Cubic Na3Au from first principles

Na3Au was derived from Li (Im-3m) by replacing Li by Au, then replacing 75% of the Au by Na in an ordered pattern.

How was it computed?
r2SCAN: meta-GGA DFT (VASP), gave the structure
PBEsol: plane-wave DFT (GPAW), relaxed for itself
PET-OMat-S: machine-learned potential, relaxed for itself
PBE: plane-wave DFT (VASP), relaxed for itself

Computing times, on virtual CPUs of a shared server
Method | k-points | One run
r2SCAN (VASP) | 10×10×10 | not given
r2SCAN (GPAW) | 10×10×10 | 2.6 min on 2 CPUs
PBEsol (GPAW) | 10×10×10 | 47 s on 2 CPUs
PBE (VASP) | 10×10×10 | not given
PET-OMat-S | n/a | under 1 s on 1 CPU
One run is the wall time to compute the 4-atom cell from scratch, at fixed geometry with those k-points, plus any analysis of its bands, orbitals and charges, which differs between methods.

A machine-learned potential finds that this structure, once disturbed, distorts and gains at least 11 meV per atom. The density of states is a broadened average over interpolated bands, and can be 20% or more from the value at the Fermi level itself.

Where are the atoms?
The crystal is cubic (Fm-3m). Its primitive cell in POSCAR format:
Na3Au
1.0
0 -3.6224 -3.6224
-3.6224 0 3.6224
-3.6224 0 -3.6224
Na Au
3 1
Direct
0 0 0
0 0.5 0.5
0.5 0.25 0.25
0.5 0.75 0.75

What is known of its stability?
At 0 K, PBEsol finds no imaginary vibration at the zone centre, though PET-OMat-S finds it unstable, with imaginary vibration in a supercell of 32 atoms (down to 28i cm⁻¹).

What does the calculation predict?
Method | Formation energy (eV/atom) | Volume per atom (Å³) | Bulk modulus (GPa) | Density of states within 0.4 eV of E_F (states/eV per atom)
r2SCAN | −0.182 | 23.77 | n/a | 0.28
PBEsol | −0.133 | 23.71 | n/a | 0.29
PET-OMat-S | −0.189 | 25.12 | 19 | n/a
PBE | −0.188 | 24.79 | n/a | 0.29

It has no band gap in r2SCAN.